Relaxed structures: C10H8I2N2Pt

In C10H8I2N2Pt, every Pt atom was replaced by Ni or Pd. Each began in the structure of C10H8I2N2Pt, and the atoms and the lattice relaxed within its symmetry.

C10H8I2N2Pt (C2/c), relaxed in r2SCAN+rVV10:
{"group": "C2/c", "cell": {"a": 17.108, "b": 9.793, "c": 7.388, "beta": 110.05}, "sites": [["C", "8f", 0.0415, 0.0957, 0.8217], ["C", "8f", 0.0843, 0.2144, 0.8999], ["C", "8f", 0.1524, 0.0378, 0.5079], ["C", "8f", 0.1633, 0.2051, 0.0362], ["C", "8f", 0.1982, 0.077, 0.0887], ["H", "8f", 0.0559, 0.3134, 0.8564], ["H", "8f", 0.177, 0.1399, 0.5454], ["H", "8f", 0.1965, 0.2969, 0.1008], ["H", "8f", 0.2395, 0.4354, 0.8078], ["I", "8f", 0.1018, 0.3819, 0.4343], ["N", "8f", 0.0751, 0.0298, 0.3786], ["Pt", "4e", 0, 0.1899, 0.25]]}

C10H8I2N2Pt (C2/c), relaxed in rVV10:
{"group": "C2/c", "cell": {"a": 17.221, "b": 9.839, "c": 7.428, "beta": 110.39}, "sites": [["C", "8f", 0.0417, 0.0951, 0.8216], ["C", "8f", 0.0848, 0.214, 0.9], ["C", "8f", 0.1537, 0.0385, 0.5089], ["C", "8f", 0.1641, 0.2048, 0.0369], ["C", "8f", 0.1994, 0.0767, 0.0899], ["H", "8f", 0.0566, 0.3131, 0.856], ["H", "8f", 0.1785, 0.1405, 0.5463], ["H", "8f", 0.1972, 0.2967, 0.1017], ["H", "8f", 0.2381, 0.4351, 0.8062], ["I", "8f", 0.1035, 0.3867, 0.4366], ["N", "8f", 0.0759, 0.0306, 0.3791], ["Pt", "4e", 0, 0.1932, 0.25]]}

C10H8I2N2Ni (C2/c), relaxed in r2SCAN+rVV10:
{"group": "C2/c", "cell": {"a": 16.939, "b": 9.673, "c": 7.227, "beta": 109.94}, "sites": [["C", "8f", 0.0416, 0.0867, 0.8233], ["C", "8f", 0.0842, 0.2068, 0.9062], ["C", "8f", 0.1536, 0.0488, 0.5049], ["C", "8f", 0.1645, 0.1968, 0.0427], ["C", "8f", 0.2002, 0.0669, 0.0893], ["H", "8f", 0.055, 0.3069, 0.865], ["H", "8f", 0.1794, 0.1516, 0.5406], ["H", "8f", 0.198, 0.2892, 0.1107], ["H", "8f", 0.2364, 0.4466, 0.8086], ["I", "8f", 0.0961, 0.3799, 0.434], ["N", "8f", 0.0749, 0.0413, 0.3762], ["Ni", "4e", 0, 0.1899, 0.25]]}

C10H8I2N2Ni (C2/c), relaxed in rVV10:
{"group": "C2/c", "cell": {"a": 17.006, "b": 9.71, "c": 7.29, "beta": 110.17}, "sites": [["C", "8f", 0.0418, 0.0864, 0.8232], ["C", "8f", 0.0849, 0.2067, 0.9058], ["C", "8f", 0.1545, 0.0495, 0.5067], ["C", "8f", 0.1654, 0.1967, 0.0431], ["C", "8f", 0.2012, 0.0665, 0.0911], ["H", "8f", 0.056, 0.3072, 0.8636], ["H", "8f", 0.1803, 0.1526, 0.5429], ["H", "8f", 0.199, 0.2892, 0.111], ["H", "8f", 0.2353, 0.4466, 0.8059], ["I", "8f", 0.0968, 0.3844, 0.4351], ["N", "8f", 0.0754, 0.0419, 0.3771], ["Ni", "4e", 0, 0.1925, 0.25]]}

C10H8I2N2Pd (C2/c), relaxed in r2SCAN+rVV10:
{"group": "C2/c", "cell": {"a": 16.986, "b": 9.814, "c": 7.345, "beta": 109.4}, "sites": [["C", "8f", 0.0414, 0.0938, 0.3225], ["C", "8f", 0.0833, 0.2131, 0.4014], ["C", "8f", 0.1531, 0.0373, 0.0085], ["C", "8f", 0.1624, 0.2049, 0.5375], ["C", "8f", 0.1985, 0.0778, 0.5895], ["H", "8f", 0.0545, 0.3117, 0.3585], ["H", "8f", 0.1783, 0.1389, 0.0461], ["H", "8f", 0.1947, 0.2971, 0.6021], ["H", "8f", 0.2392, 0.4335, 0.3074], ["I", "8f", 0.1013, 0.3832, 0.9352], ["N", "8f", 0.076, 0.0304, 0.8798], ["Pd", "4e", 0, 0.1925, 0.75]]}

C10H8I2N2Pd (C2/c), relaxed in rVV10:
{"group": "C2/c", "cell": {"a": 17.074, "b": 9.857, "c": 7.401, "beta": 109.75}, "sites": [["C", "8f", 0.0417, 0.0935, 0.8225], ["C", "8f", 0.0837, 0.2129, 0.9021], ["C", "8f", 0.1545, 0.0378, 0.5088], ["C", "8f", 0.1631, 0.2048, 0.0387], ["C", "8f", 0.1997, 0.0777, 0.0904], ["H", "8f", 0.0549, 0.3117, 0.8593], ["H", "8f", 0.18, 0.1394, 0.5459], ["H", "8f", 0.1954, 0.2971, 0.1041], ["H", "8f", 0.2376, 0.4331, 0.8062], ["I", "8f", 0.1028, 0.3879, 0.4374], ["N", "8f", 0.0768, 0.031, 0.3799], ["Pd", "4e", 0, 0.1957, 0.25]]}

C10H8I2N2Ni (C2/c), held on the lattice of C10H8I2N2Pt, relaxed in r2SCAN+rVV10:
{"group": "C2/c", "cell": {"a": 17.113, "b": 9.786, "c": 7.39, "beta": 110.04}, "sites": [["C", "8f", 0.0412, 0.0855, 0.8223], ["C", "8f", 0.0835, 0.2043, 0.9035], ["C", "8f", 0.1518, 0.0485, 0.5021], ["C", "8f", 0.1628, 0.1944, 0.0383], ["C", "8f", 0.1979, 0.0658, 0.0853], ["H", "8f", 0.0547, 0.3033, 0.8624], ["H", "8f", 0.1771, 0.1503, 0.538], ["H", "8f", 0.1961, 0.2857, 0.1048], ["H", "8f", 0.2395, 0.4477, 0.8133], ["I", "8f", 0.0952, 0.3766, 0.4312], ["N", "8f", 0.074, 0.041, 0.3747], ["Ni", "4e", 0, 0.1883, 0.25]]}

C10H8I2N2Ni (C2/c), held on the lattice of C10H8I2N2Pt, relaxed in rVV10:
{"group": "C2/c", "cell": {"a": 17.216, "b": 9.842, "c": 7.43, "beta": 110.41}, "sites": [["C", "8f", 0.0414, 0.0846, 0.8224], ["C", "8f", 0.0843, 0.2033, 0.9034], ["C", "8f", 0.1526, 0.0497, 0.505], ["C", "8f", 0.1639, 0.1933, 0.0394], ["C", "8f", 0.1989, 0.0647, 0.0882], ["H", "8f", 0.0559, 0.3025, 0.8612], ["H", "8f", 0.1778, 0.1516, 0.5415], ["H", "8f", 0.1973, 0.2846, 0.1057], ["H", "8f", 0.2384, 0.4484, 0.8093], ["I", "8f", 0.096, 0.3813, 0.4327], ["N", "8f", 0.0745, 0.0421, 0.3761], ["Ni", "4e", 0, 0.1912, 0.25]]}
